Monoclinic Cu2HfZr2S8 from first principles

This crystal was derived from Mn2Zr3S8 (C2/m) by replacing 33.3% of the Zr by Hf in an ordered pattern, then replacing Mn by Cu.

Method
GPAW relaxed the cell in PBEsol, with GPAW's PBE PAW data sets, plane waves to 650 eV, Gaussian smearing of 0.1 eV. A copy was also relaxed with the machine-learned potential PET-OMat-S and r2SCAN (VASP).

Computing times, on virtual CPUs of a shared Intel Xeon server
Method | k-points | One run
PBEsol (GPAW) | 5×5×5 | 3 min on 8 CPUs
OFR2 (VASP) | 5×5×5 | not given
r2SCAN (VASP) | 5×5×5 | not given
HSE06 (VASP) | 3×3×3 | not given
HSE03 (VASP) | 3×3×3 | not given
PET-OMat-S | n/a | under 1 s on 1 CPU
PBEsol+DMFT (w2dynamics) | 6×6×6 | not given
One run is the wall time to compute the 13-atom cell from scratch, at fixed geometry with those k-points, plus any analysis of its bands, orbitals and charges, which differs between methods. DMFT's k-points and times are for primitive cells, which can have fewer atoms, and one run covers its bands and all the iterations of its loop.

The formation energy's elemental references include the S8 molecule. The density of states is a broadened average over interpolated bands, and can be 20% or more from the value at the Fermi level itself.

Properties
Property | Method and value
Formation energy (eV/atom) | PBEsol gives −1.106, PET-OMat-S gives −1.051, r2SCAN gives −1.250
Volume per atom (Å³) | PBEsol gives 19.43, PET-OMat-S gives 20.51, r2SCAN gives 20.31
Bulk modulus (GPa) | PET-OMat-S gives 60
Density of states within 0.4 eV of E_F (states/eV per atom) | PBEsol gives 0.40, r2SCAN gives 0.37

It has no band gap in PBEsol, and the states at the Fermi level are mainly S p and Cu d. Dynamical mean-field theory (PBEsol+DMFT in w2dynamics; U = 9.4 eV and J = 0.98 eV on Cu d; a static U of 3 eV on S p) describes the paramagnet at 600 K. Such results depend on U and J, and some true Mott insulators stay metals. The paramagnet is a Fermi liquid. It has a mass enhancement of 1.0 and no large unscreened d moment.

Stability
At 0 K, PET-OMat-S finds no imaginary vibration at the zone centre.

Structure
The crystal is monoclinic (C2/m). Its primitive cell in fractional coordinates:
a, b, c = 6.684, 6.684, 6.358 Å; α, β, γ = 96.08°, 96.08°, 63.69°
S 0.1279 0.1279 0.3533
S 0.8721 0.8721 0.6467
S 0.3807 0.3807 0.6505
S 0.6193 0.6193 0.3495
S 0.8902 0.3784 0.8593
S 0.1098 0.6216 0.1407
S 0.6216 0.1098 0.1407
S 0.3784 0.8902 0.8593
Cu 0.2745 0.2745 0.9444
Cu 0.7255 0.7255 0.0556
Hf 0 0 0
Zr 0.7451 0.2549 0.5
Zr 0.2549 0.7451 0.5